Computed properties of Bi3SbS4Br4 (P1)

This crystal was derived from SbSBr (C2/m) by replacing 75% of the Sb by Bi in an ordered pattern.

r2SCAN+D3(BJ): meta-GGA DFT, gave the structure
HSE06+D3(BJ): hybrid DFT, relaxed for itself
rVV10: plane-wave DFT, relaxed for itself

Computing times, on virtual CPUs of a shared AMD EPYC server
Method | k-points | One run
r2SCAN+D3(BJ) | 5×4×4 | 2.7 min on 1 CPU
rVV10 | 5×4×4 | 1.8 min on 1 CPU
HSE06+D3(BJ) | 3×2×2 | 1.9 min on 1 CPU
One run is the wall time to compute the 12-atom cell from scratch, at fixed geometry with those k-points, plus any analysis of its bands, orbitals and charges, which differs between methods. Semilocal runs correct the energies, forces and stresses of HSE06+D3(BJ) for a coarse k-mesh, and a single run's time leaves them out.

Spin-orbit coupling is left out of the properties listed below, though the crystal holds Bi and Sb. The formation energy's elemental references include the Br2 molecule and the S8 molecule. HSE06+D3(BJ): In tests on layered crystals, this functional made a layer's own lattice about 1% too small, and put the layers about 3% too close. The HSE06+D3(BJ) k-mesh is coarse, which can put its gap about 0.05 eV off.

The crystal is triclinic (P1). Its primitive cell in extended XYZ format, in Å:
12
Lattice="6.0381 -1.9944 0.1875 0.9125 2.0052 6.9778 -0.0003 -7.98 -0.0115" pbc="T T T"
S 5.086 -1.963 4.128
S 5.097 -6.007 4.174
S 1.858 -6.051 3.004
S 1.841 -1.918 2.978
Br 4.402 -7.913 0.997
Br 4.39 -4.049 1.041
Br 2.563 -0.035 6.092
Br 2.547 -3.955 5.975
Sb 0.538 0.023 1.963
Bi 0.448 -3.983 1.8
Bi 6.5 -7.977 5.42
Bi 6.431 -3.988 5.35

Band gap (eV): r2SCAN+D3(BJ) gives 1.73, HSE06+D3(BJ) gives 2.04, rVV10 gives 1.11
Formation energy (eV/atom): r2SCAN+D3(BJ) gives −0.730, HSE06+D3(BJ) gives −0.711, rVV10 gives −0.719
Volume per atom (Å³): r2SCAN+D3(BJ) gives 27.89, HSE06+D3(BJ) gives 26.17, rVV10 gives 28.48
Bulk modulus (GPa): HSE06+D3(BJ) gives 27, rVV10 gives 26

In r2SCAN+D3(BJ) the gap is indirect; the valence edge is mainly S p and Br p.

At 0 K, r2SCAN+D3(BJ) finds no imaginary vibration at the zone centre. Its r2SCAN+D3(BJ) energy of mixing from SbSBr and BiSBr in the C2/m structure is −4 meV/atom.